Computed properties of ZrMoCN (P-3m1)

The starting structure is that of MoN (P6_3/mmc), with 1/2 of the Mo replaced by Zr and 1/2 of the N replaced by C in one ordered arrangement.

The geometry is from PBEsol (VASP, 520 eV cutoff) under symmetry constraints. Values from the machine-learned potential PET-MAD-S 1.6 follow a separate relaxation.

Computing times, on virtual CPUs of a shared server
Method | k-points | One run
PBEsol (VASP) | 14×14×3 | 2.7 min on 1 CPU
r2SCAN (VASP) | 14×14×3 | 3.2 min on 4 CPUs
PET-MAD-S 1.6 | n/a | under 1 s on 1 CPU
One run is the wall time to compute the 8-atom cell from scratch, at fixed geometry with those k-points, plus any analysis of its bands, orbitals and charges, which differs between methods.

A machine-learned potential finds that this structure, once disturbed, distorts and gains at least 14 meV per atom. The density of states is a broadened average over interpolated bands, and can be 20% or more from the value at the Fermi level itself. The formation energy's elemental references include diamond-cubic C.

The crystal is trigonal (P-3m1). Its primitive cell in extended XYZ format, in Å:
8
Lattice="-1.512 2.6189 0 -1.512 -2.6189 0 0 0 11.4592" pbc="T T T"
C -1.512 0.873 1.3
C -1.512 -0.873 10.159
N -1.512 -0.873 4.391
N -1.512 0.873 7.068
Zr 0 0 2.877
Zr 0 0 8.582
Mo 0 0 0
Mo 0 0 5.73

At 0 K, PET-MAD-S 1.6 finds it unstable, with imaginary vibration in a supercell of 32 atoms (down to 247i cm⁻¹).

Formation energy (eV/atom): PBEsol gives −0.536, PET-MAD-S 1.6 gives −0.575
Volume per atom (Å³): PBEsol gives 11.34, PET-MAD-S 1.6 gives 11.75
Bulk modulus (GPa): PET-MAD-S 1.6 gives 253
Density of states at E_F (states/eV per atom): PBEsol gives 0.58

It has no band gap in PBEsol, and the states at the Fermi level are mainly Mo d and Zr d.